TiAg2In (P2/m)

This crystal was modelled from ZrAg2In (P2/m) by replacing Zr by Ti.

Method
Our DFT code relaxed the cell in PBEsol, with our DFT code's soft PAW datasets, plane waves to 420 eV, Gaussian smearing of 0.1 eV. A copy was also relaxed with the hybrid HSE06 (our DFT code).

Computing times, on virtual CPUs of a shared AMD EPYC server
Method | k-points | One run
PBEsol (our DFT code) | 12×7×6 | 30 s on 1 CPU
r2SCAN (our DFT code) | 12×7×6 | 26 s on 1 CPU
HSE06 (our DFT code) | 10×6×5 | 52 s on 2 CPUs
PBEsol+DMFT (w2dynamics) | 12×8×6 | not given
One run is the wall time to compute the 4-atom cell from scratch, at fixed geometry with those k-points, plus any analysis of its bands, orbitals and charges, which differs between methods. DMFT's k-points and times are for primitive cells, which can have fewer atoms, and one run covers its bands and all the iterations of its loop.

A machine-learned potential finds that this structure, once disturbed, distorts and gains at least 36 meV per atom. The plasma energy is the unscreened one, from the bands' slopes on the Fermi surface, which was sampled on a fine grid of its own, and not on the k-mesh. It is not the plasmon's energy, which is shifted by transitions between bands. Among metals that have been measured, Drude fits to optical data mostly come within 10% of such values for simple and noble metals. They are up to about 40% lower for transition metals and their compounds, and lower still for strongly correlated ones. The mean over directions is a root mean square. The product ρλ of resistivity and mean free path follows from the Fermi surface alone, which was sampled on a fine grid of its own, and not on the k-mesh. It assumes one mean free path λ for all electrons, and gives neither ρ nor λ by itself. The smaller it is, the less resistivity a thin film's or wire's surfaces add. As a guide to real films it is rough: among metals that have been measured, fits to resistivity against thickness match it for some, and are larger for most, at times tenfold. The mean over directions is a harmonic one. HSE06 tends to make a metal's bands too wide and its moments too large, so a GGA is often nearer to measurement.

Structure
{"space_group": "P2/m (No. 10)", "abc_angstrom": [2.832, 4.709, 5.363], "angles": [90, 94.68, 90], "sites": [["Ti", "1b", 0, 0.5, 0], ["Ag", "2m", 0.7023, 0, 0.2394], ["In", "1h", 0.5, 0.5, 0.5]]}

Stability
At 0 K, PBEsol finds almost no stiffness against one strain.

Properties
Property | Method and value
Formation energy (eV/atom) | PBEsol gives −0.003, HSE06 gives 0.039
Volume per atom (Å³) | PBEsol gives 17.82, HSE06 gives 18.56
Drude plasma energy (mean over directions), in eV | PBEsol gives 4.11
Resistivity times mean free path, ρλ (mean over directions), in 10⁻¹⁶ Ω m² | PBEsol gives 13.2

It has no band gap in PBEsol, and the states at the Fermi level are mainly Ti d. It has none in HSE06 either. Local-orbital vdW-DF in the program SIESTA disagrees on the volume per atom, giving 20.03 Å³. Dynamical mean-field theory (PBEsol+DMFT in w2dynamics; U = 3.7 eV and J = 0.57 eV on Ti d) describes the paramagnet at 600 K. Such results depend on U and J. The paramagnet is a Fermi liquid. It has a mass enhancement of 1.4 and no large unscreened d moment.